Relaxed structures: La2Ir4GeSi3

Biaxial strain was applied to La2Ir4GeSi3 in the (001) plane. Positive strain is tensile. The atoms and the rest of the lattice relaxed, so that the only stress is the imposed one.

La2Ir4GeSi3 (P-4m2), relaxed in PBEsol (GPAW):
{"group": "P-4m2", "cell": {"a": 4.2, "c": 9.958}, "sites": [["Ge", "1c", 0.5, 0.5, 0.5], ["Ir", "1a", 0, 0, 0], ["Ir", "1b", 0.5, 0.5, 0], ["Ir", "2g", 0, 0.5, 0.6312], ["La", "2g", 0, 0.5, 0.2549], ["Si", "1d", 0, 0, 0.5], ["Si", "2g", 0, 0.5, 0.8728]]}

La2Ir4GeSi3 (P-4m2), relaxed in N12 (VASP):
{"group": "P-4m2", "cell": {"a": 4.183, "c": 9.894}, "sites": [["Ge", "1c", 0.5, 0.5, 0.5], ["Ir", "1a", 0, 0, 0], ["Ir", "1b", 0.5, 0.5, 0], ["Ir", "2g", 0, 0.5, 0.631], ["La", "2g", 0, 0.5, 0.2557], ["Si", "1d", 0, 0, 0.5], ["Si", "2g", 0, 0.5, 0.8729]]}

La2Ir4GeSi3 (P-4m2), -1.2% biaxial strain in the (001) plane, relaxed in r2SCAN (VASP):
{"group": "P-4m2", "cell": {"a": 4.177, "c": 10.115}, "sites": [["Ge", "1c", 0.5, 0.5, 0.5], ["Ir", "1a", 0, 0, 0], ["Ir", "1b", 0.5, 0.5, 0], ["Ir", "2g", 0, 0.5, 0.6326], ["La", "2g", 0, 0.5, 0.2551], ["Si", "1d", 0, 0, 0.5], ["Si", "2g", 0, 0.5, 0.8742]]}

La2Ir4GeSi3 (P-4m2), -1.2% biaxial strain in the (001) plane, relaxed in PBEsol (GPAW):
{"group": "P-4m2", "cell": {"a": 4.15, "c": 10.08}, "sites": [["Ge", "1c", 0.5, 0.5, 0.5], ["Ir", "1a", 0, 0, 0], ["Ir", "1b", 0.5, 0.5, 0], ["Ir", "2g", 0, 0.5, 0.633], ["La", "2g", 0, 0.5, 0.2547], ["Si", "1d", 0, 0, 0.5], ["Si", "2g", 0, 0.5, 0.8731]]}

La2Ir4GeSi3 (P-4m2), -1.2% biaxial strain in the (001) plane, relaxed in N12 (VASP):
{"group": "P-4m2", "cell": {"a": 4.133, "c": 10.018}, "sites": [["Ge", "1c", 0.5, 0.5, 0.5], ["Ir", "1a", 0, 0, 0], ["Ir", "1b", 0.5, 0.5, 0], ["Ir", "2g", 0, 0.5, 0.6326], ["La", "2g", 0, 0.5, 0.255], ["Si", "1d", 0, 0, 0.5], ["Si", "2g", 0, 0.5, 0.8731]]}

La2Ir4GeSi3 (P-4m2), -2.4% biaxial strain in the (001) plane, relaxed in r2SCAN (VASP):
{"group": "P-4m2", "cell": {"a": 4.127, "c": 10.244}, "sites": [["Ge", "1c", 0.5, 0.5, 0.5], ["Ir", "1a", 0, 0, 0], ["Ir", "1b", 0.5, 0.5, 0], ["Ir", "2g", 0, 0.5, 0.6342], ["La", "2g", 0, 0.5, 0.2547], ["Si", "1d", 0, 0, 0.5], ["Si", "2g", 0, 0.5, 0.8746]]}

La2Ir4GeSi3 (P-4m2), -2.4% biaxial strain in the (001) plane, relaxed in PBEsol (GPAW):
{"group": "P-4m2", "cell": {"a": 4.099, "c": 10.212}, "sites": [["Ge", "1c", 0.5, 0.5, 0.5], ["Ir", "1a", 0, 0, 0], ["Ir", "1b", 0.5, 0.5, 0], ["Ir", "2g", 0, 0.5, 0.6348], ["La", "2g", 0, 0.5, 0.2542], ["Si", "1d", 0, 0, 0.5], ["Si", "2g", 0, 0.5, 0.8734]]}

La2Ir4GeSi3 (P-4m2), -2.4% biaxial strain in the (001) plane, relaxed in N12 (VASP):
{"group": "P-4m2", "cell": {"a": 4.082, "c": 10.146}, "sites": [["Ge", "1c", 0.5, 0.5, 0.5], ["Ir", "1a", 0, 0, 0], ["Ir", "1b", 0.5, 0.5, 0], ["Ir", "2g", 0, 0.5, 0.6342], ["La", "2g", 0, 0.5, 0.2546], ["Si", "1d", 0, 0, 0.5], ["Si", "2g", 0, 0.5, 0.8734]]}

La2Ir4GeSi3 (P-4m2), -3.6% biaxial strain in the (001) plane, relaxed in r2SCAN (VASP):
{"group": "P-4m2", "cell": {"a": 4.076, "c": 10.384}, "sites": [["Ge", "1c", 0.5, 0.5, 0.5], ["Ir", "1a", 0, 0, 0], ["Ir", "1b", 0.5, 0.5, 0], ["Ir", "2g", 0, 0.5, 0.6358], ["La", "2g", 0, 0.5, 0.254], ["Si", "1d", 0, 0, 0.5], ["Si", "2g", 0, 0.5, 0.875]]}

La2Ir4GeSi3 (P-4m2), -3.6% biaxial strain in the (001) plane, relaxed in PBEsol (GPAW):
{"group": "P-4m2", "cell": {"a": 4.049, "c": 10.354}, "sites": [["Ge", "1c", 0.5, 0.5, 0.5], ["Ir", "1a", 0, 0, 0], ["Ir", "1b", 0.5, 0.5, 0], ["Ir", "2g", 0, 0.5, 0.6366], ["La", "2g", 0, 0.5, 0.2534], ["Si", "1d", 0, 0, 0.5], ["Si", "2g", 0, 0.5, 0.8737]]}

La2Ir4GeSi3 (P-4m2), -3.6% biaxial strain in the (001) plane, relaxed in N12 (VASP):
{"group": "P-4m2", "cell": {"a": 4.032, "c": 10.283}, "sites": [["Ge", "1c", 0.5, 0.5, 0.5], ["Ir", "1a", 0, 0, 0], ["Ir", "1b", 0.5, 0.5, 0], ["Ir", "2g", 0, 0.5, 0.6358], ["La", "2g", 0, 0.5, 0.2539], ["Si", "1d", 0, 0, 0.5], ["Si", "2g", 0, 0.5, 0.8736]]}

La2Ir4GeSi3 (P-4m2), -3.6% biaxial strain in the (001) plane, other dimensions held, relaxed in r2SCAN (VASP):
{"group": "P-4m2", "cell": {"a": 4.076, "c": 9.995}, "sites": [["Ge", "1c", 0.5, 0.5, 0.5], ["Ir", "1a", 0, 0, 0], ["Ir", "1b", 0.5, 0.5, 0], ["Ir", "2g", 0, 0.5, 0.6347], ["La", "2g", 0, 0.5, 0.2543], ["Si", "1d", 0, 0, 0.5], ["Si", "2g", 0, 0.5, 0.8732]]}

La2Ir4GeSi3 (P-4m2), -3.6% biaxial strain in the (001) plane, other dimensions held, relaxed in PBEsol (GPAW):
{"group": "P-4m2", "cell": {"a": 4.049, "c": 9.958}, "sites": [["Ge", "1c", 0.5, 0.5, 0.5], ["Ir", "1a", 0, 0, 0], ["Ir", "1b", 0.5, 0.5, 0], ["Ir", "2g", 0, 0.5, 0.635], ["La", "2g", 0, 0.5, 0.254], ["Si", "1d", 0, 0, 0.5], ["Si", "2g", 0, 0.5, 0.8722]]}

La2Ir4GeSi3 (P-4m2), -3.6% biaxial strain in the (001) plane, other dimensions held, relaxed in N12 (VASP):
{"group": "P-4m2", "cell": {"a": 4.032, "c": 9.894}, "sites": [["Ge", "1c", 0.5, 0.5, 0.5], ["Ir", "1a", 0, 0, 0], ["Ir", "1b", 0.5, 0.5, 0], ["Ir", "2g", 0, 0.5, 0.6346], ["La", "2g", 0, 0.5, 0.2545], ["Si", "1d", 0, 0, 0.5], ["Si", "2g", 0, 0.5, 0.8723]]}
